Relaxed structures: LiTaO3

In LiTaO3, one Ta atom in 8 was replaced by Al, Ba or Er. All runs used one cell of 40 atoms, in which the atoms and the lattice relaxed.

Al substituting for Ta in LiTaO3 (R3c), 1 in 8, spin-polarized, relaxed in r2SCAN (VASP):
{"group": "R3", "cell": {"a": 10.21, "c": 13.826}, "sites": [["Al", "3a", 0, 0, 0.2064], ["Li", "3a", 0, 0, 0.008], ["Li", "3a", 0, 0, 0.5002], ["Li", "9b", 0.0063, 0.5027, 0.0022], ["Li", "9b", 0.1651, 0.3358, 0.836], ["O", "9b", 0.0012, 0.3129, 0.9569], ["O", "9b", 0.0041, 0.688, 0.4543], ["O", "9b", 0.0066, 0.1889, 0.4557], ["O", "9b", 0.0117, 0.8131, 0.953], ["O", "9b", 0.0136, 0.8535, 0.622], ["O", "9b", 0.0182, 0.1583, 0.1232], ["O", "9b", 0.1585, 0.1367, 0.2888], ["O", "9b", 0.1719, 0.0223, 0.7897], ["Ta", "3a", 0, 0, 0.7198], ["Ta", "9b", 0.0027, 0.5035, 0.2181], ["Ta", "9b", 0.0045, 0.4988, 0.721]]}

Al substituting for Ta in LiTaO3 (R3c), 1 in 8, spin-polarized, relaxed in PBEsol (VASP):
{"group": "R3", "cell": {"a": 10.235, "c": 13.777}, "sites": [["Al", "3a", 0, 0, 0.2081], ["Li", "3a", 0, 0, 0.0077], ["Li", "3a", 0, 0, 0.5021], ["Li", "9b", 0.0079, 0.5048, 0.999], ["Li", "9b", 0.1678, 0.3377, 0.834], ["O", "9b", 0.0002, 0.3118, 0.9584], ["O", "9b", 0.0053, 0.1886, 0.4572], ["O", "9b", 0.0061, 0.6908, 0.4538], ["O", "9b", 0.0112, 0.8118, 0.9533], ["O", "9b", 0.0148, 0.8546, 0.6228], ["O", "9b", 0.0218, 0.1595, 0.124], ["O", "9b", 0.1615, 0.1347, 0.289], ["O", "9b", 0.1713, 0.022, 0.791], ["Ta", "3a", 0, 0, 0.7198], ["Ta", "9b", 0.0028, 0.4986, 0.7199], ["Ta", "9b", 0.0028, 0.503, 0.2174]]}

Ba substituting for Ta in LiTaO3 (R3c), 1 in 8, spin-polarized, relaxed in r2SCAN (VASP):
{"group": "R3", "cell": {"a": 10.424, "c": 14.045}, "sites": [["Ba", "3a", 0, 0, 0.2496], ["Li", "3a", 0, 0, 0.0248], ["Li", "3a", 0, 0, 0.5092], ["Li", "9b", 0.1647, 0.8314, 0.8342], ["Li", "9b", 0.1721, 0.8234, 0.3392], ["O", "9b", 0.0023, 0.6931, 0.4592], ["O", "9b", 0.0058, 0.163, 0.1118], ["O", "9b", 0.0068, 0.1853, 0.4472], ["O", "9b", 0.0077, 0.3178, 0.9491], ["O", "9b", 0.0273, 0.8669, 0.6216], ["O", "9b", 0.1235, 0.6913, 0.9486], ["O", "9b", 0.1474, 0.6699, 0.6237], ["O", "9b", 0.174, 0.0302, 0.7864], ["Ta", "3a", 0, 0, 0.7205], ["Ta", "9b", 0.0021, 0.499, 0.2185], ["Ta", "9b", 0.0063, 0.5009, 0.7247]]}

Ba substituting for Ta in LiTaO3 (R3c), 1 in 8, spin-polarized, relaxed in PBEsol (VASP):
{"group": "R3", "cell": {"a": 10.43, "c": 14.004}, "sites": [["Ba", "3a", 0, 0, 0.2463], ["Li", "3a", 0, 0, 0.0243], ["Li", "3a", 0, 0, 0.5093], ["Li", "9b", 0.1646, 0.8307, 0.833], ["Li", "9b", 0.1684, 0.8205, 0.3382], ["O", "9b", 0.0021, 0.6945, 0.4597], ["O", "9b", 0.006, 0.1625, 0.1105], ["O", "9b", 0.007, 0.1858, 0.4489], ["O", "9b", 0.007, 0.3171, 0.9502], ["O", "9b", 0.0275, 0.8674, 0.6226], ["O", "9b", 0.128, 0.6941, 0.9485], ["O", "9b", 0.146, 0.6706, 0.6247], ["O", "9b", 0.1741, 0.0311, 0.7875], ["Ta", "3a", 0, 0, 0.7207], ["Ta", "9b", 0.0034, 0.499, 0.2179], ["Ta", "9b", 0.0044, 0.4999, 0.7236]]}
